Relaxed structures: In3P2As

In In3P2As, every P atom was replaced by N or Sb. Each began in the structure of In3P2As, and the atoms and the lattice relaxed within its symmetry.

In3P2As (I-4m2), relaxed in r2SCAN (our DFT code):
{"group": "I-4m2", "cell": {"a": 4.226, "c": 17.9}, "sites": [["As", "2d", 0, 0.5, 0.75], ["In", "2b", 0, 0, 0.5], ["In", "4e", 0, 0, 0.1631], ["P", "4f", 0, 0.5, 0.0815]]}

In3P2As (I-4m2), relaxed in AM05 (Quantum ESPRESSO):
{"group": "I-4m2", "cell": {"a": 4.216, "c": 17.846}, "sites": [["As", "2d", 0, 0.5, 0.75], ["In", "2b", 0, 0, 0.5], ["In", "4e", 0, 0, 0.1628], ["P", "4f", 0, 0.5, 0.0814]]}

In3N2As (I-4m2), relaxed in r2SCAN (our DFT code):
{"group": "I-4m2", "cell": {"a": 3.814, "c": 15.847}, "sites": [["As", "2d", 0, 0.5, 0.75], ["In", "2b", 0, 0, 0.5], ["In", "4e", 0, 0, 0.1419], ["N", "4f", 0, 0.5, 0.0695]]}

In3Sb2As (I-4m2), relaxed in AM05 (Quantum ESPRESSO):
{"group": "I-4m2", "cell": {"a": 4.527, "c": 19.115}, "sites": [["As", "2d", 0, 0.5, 0.75], ["In", "2b", 0, 0, 0.5], ["In", "4e", 0, 0, 0.1739], ["Sb", "4f", 0, 0.5, 0.0869]]}
